Relaxed structures: PbSrTi2O6

In PbSrTi2O6, every Ti atom was replaced by Zr or Hf. Each began in the structure of PbSrTi2O6, and the atoms and the lattice relaxed within its symmetry.

PbSrHf2O6 (Fm-3m), held on the lattice of PbSrTi2O6, relaxed in LDA (VASP):
{"group": "Fm-3m", "cell": {"a": 7.752}, "sites": [["Hf", "8c", 0.25, 0.25, 0.25], ["O", "24d", 0, 0.25, 0.25], ["Pb", "4b", 0, 0, 0.5], ["Sr", "4a", 0, 0, 0]]}
